Relaxed structures: Cu2CdSnSe4

Shear strain was applied to Cu2CdSnSe4 between [100] and [001]. The strain is the decrease of the right angle between them, in hundredths of a radian. Only the atoms relaxed in the strained cells.

Cu2CdSnSe4 (I-42m), relaxed in SOGGA (VASP):
{"group": "I-42m", "cell": {"a": 5.791, "c": 11.346}, "sites": [["Cd", "2a", 0, 0, 0], ["Cu", "4d", 0, 0.5, 0.25], ["Se", "8i", 0.2458, 0.2458, 0.6425], ["Sn", "2b", 0, 0, 0.5]]}

Cu2CdSnSe4 (I-42m), relaxed in AM05 (SIESTA):
{"group": "I-42m", "cell": {"a": 5.868, "c": 11.394}, "sites": [["Cd", "2a", 0, 0, 0], ["Cu", "4d", 0, 0.5, 0.25], ["Se", "8i", 0.2479, 0.2479, 0.6426], ["Sn", "2b", 0, 0, 0.5]]}

Cu2CdSnSe4 (I-42m), +2.25% shear strain between [100] and [001], relaxed in r2SCAN (VASP):
{"group": "C2", "cell": {"a": 12.763, "b": 5.856, "c": 5.856, "beta": 116.01}, "sites": [["Cd", "2a", 0, 0.9953, 0], ["Cu", "4c", 0.2497, 0.9988, 0.7503], ["Se", "4c", 0.1402, 0.2586, 0.8849], ["Se", "4c", 0.1408, 0.7461, 0.3975], ["Sn", "2b", 0, 0.4975, 0.5]]}

Cu2CdSnSe4 (I-42m), +2.25% shear strain between [100] and [001], relaxed in PBEsol (VASP):
{"group": "C2", "cell": {"a": 12.684, "b": 5.813, "c": 5.813, "beta": 115.98}, "sites": [["Cd", "2a", 0, 0.9959, 0], ["Cu", "4c", 0.2499, 0.9984, 0.7503], ["Se", "4c", 0.1419, 0.2567, 0.8882], ["Se", "4c", 0.1424, 0.7481, 0.397], ["Sn", "2b", 0, 0.4977, 0.5]]}

Cu2CdSnSe4 (I-42m), +2.25% shear strain between [100] and [001], relaxed in SOGGA (VASP):
{"group": "C2", "cell": {"a": 12.622, "b": 5.79, "c": 5.791, "beta": 116.01}, "sites": [["Cd", "2a", 0, 0.9949, 0], ["Cu", "4c", 0.2499, 0.999, 0.7505], ["Se", "4c", 0.1421, 0.2567, 0.8889], ["Se", "4c", 0.1428, 0.7482, 0.3978], ["Sn", "2b", 0, 0.4974, 0.5]]}

Cu2CdSnSe4 (I-42m), +2.25% shear strain between [100] and [001], relaxed in AM05 (SIESTA):
{"group": "C2", "cell": {"a": 12.7, "b": 5.868, "c": 5.868, "beta": 116.22}, "sites": [["Cd", "2a", 0, 0.9953, 0], ["Cu", "4c", 0.25, 0.4989, 0.2496], ["Se", "4c", 0.1423, 0.2545, 0.8911], ["Se", "4c", 0.1428, 0.7502, 0.3958], ["Sn", "2b", 0, 0.4973, 0.5]]}

Cu2CdSnSe4 (I-42m), +4.5% shear strain between [100] and [001], relaxed in r2SCAN (VASP):
{"group": "C2", "cell": {"a": 12.647, "b": 5.856, "c": 5.857, "beta": 114.98}, "sites": [["Cd", "2a", 0, 0.99, 0], ["Cu", "4c", 0.2498, 0.9982, 0.7511], ["Se", "4c", 0.1397, 0.2609, 0.8855], ["Se", "4c", 0.1411, 0.7485, 0.3989], ["Sn", "2b", 0, 0.4948, 0.5]]}

Cu2CdSnSe4 (I-42m), +4.5% shear strain between [100] and [001], relaxed in PBEsol (VASP):
{"group": "C2", "cell": {"a": 12.568, "b": 5.813, "c": 5.814, "beta": 114.95}, "sites": [["Cd", "2a", 0, 0.9907, 0], ["Cu", "4c", 0.2498, 0.9976, 0.7508], ["Se", "4c", 0.1415, 0.2591, 0.8889], ["Se", "4c", 0.1427, 0.7505, 0.3982], ["Sn", "2b", 0, 0.495, 0.5]]}

Cu2CdSnSe4 (I-42m), +4.5% shear strain between [100] and [001], relaxed in SOGGA (VASP):
{"group": "C2", "cell": {"a": 12.507, "b": 5.79, "c": 5.792, "beta": 114.98}, "sites": [["Cd", "2a", 0, 0.99, 0], ["Cu", "4c", 0.25, 0.9977, 0.7512], ["Se", "4c", 0.1417, 0.2591, 0.8893], ["Se", "4c", 0.1431, 0.7508, 0.3989], ["Sn", "2b", 0, 0.4949, 0.5]]}

Cu2CdSnSe4 (I-42m), +4.5% shear strain between [100] and [001], relaxed in AM05 (SIESTA):
{"group": "C2", "cell": {"a": 12.583, "b": 5.868, "c": 5.869, "beta": 115.19}, "sites": [["Cd", "2a", 0, 0.9912, 0], ["Cu", "4c", 0.2499, 0.4973, 0.2492], ["Se", "4c", 0.1422, 0.2568, 0.8913], ["Se", "4c", 0.143, 0.7527, 0.3964], ["Sn", "2b", 0, 0.495, 0.5]]}

Cu2CdSnSe4 (I-42m), +6.75% shear strain between [100] and [001], relaxed in r2SCAN (VASP):
{"group": "C2", "cell": {"a": 12.531, "b": 5.856, "c": 5.859, "beta": 113.94}, "sites": [["Cd", "2a", 0, 0.9848, 0], ["Cu", "4c", 0.2493, 0.9973, 0.7514], ["Se", "4c", 0.1392, 0.2635, 0.8863], ["Se", "4c", 0.1413, 0.7507, 0.3998], ["Sn", "2b", 0, 0.4923, 0.5]]}

Cu2CdSnSe4 (I-42m), +6.75% shear strain between [100] and [001], relaxed in PBEsol (VASP):
{"group": "C2", "cell": {"a": 12.453, "b": 5.813, "c": 5.816, "beta": 113.91}, "sites": [["Cd", "2a", 0, 0.9859, 0], ["Cu", "4c", 0.2497, 0.9965, 0.7513], ["Se", "4c", 0.1411, 0.2615, 0.8895], ["Se", "4c", 0.1429, 0.7528, 0.3991], ["Sn", "2b", 0, 0.4925, 0.5]]}

Cu2CdSnSe4 (I-42m), +6.75% shear strain between [100] and [001], relaxed in SOGGA (VASP):
{"group": "C2", "cell": {"a": 12.392, "b": 5.79, "c": 5.794, "beta": 113.94}, "sites": [["Cd", "2a", 0, 0.9849, 0], ["Cu", "4c", 0.2496, 0.9967, 0.7514], ["Se", "4c", 0.1412, 0.2617, 0.8901], ["Se", "4c", 0.1433, 0.753, 0.3997], ["Sn", "2b", 0, 0.4922, 0.5]]}

Cu2CdSnSe4 (I-42m), +6.75% shear strain between [100] and [001], relaxed in AM05 (SIESTA):
{"group": "C2", "cell": {"a": 12.467, "b": 5.868, "c": 5.871, "beta": 114.16}, "sites": [["Cd", "2a", 0, 0.9867, 0], ["Cu", "4c", 0.2496, 0.9963, 0.7506], ["Se", "4c", 0.1419, 0.2595, 0.8923], ["Se", "4c", 0.1431, 0.7548, 0.3971], ["Sn", "2b", 0, 0.4922, 0.5]]}
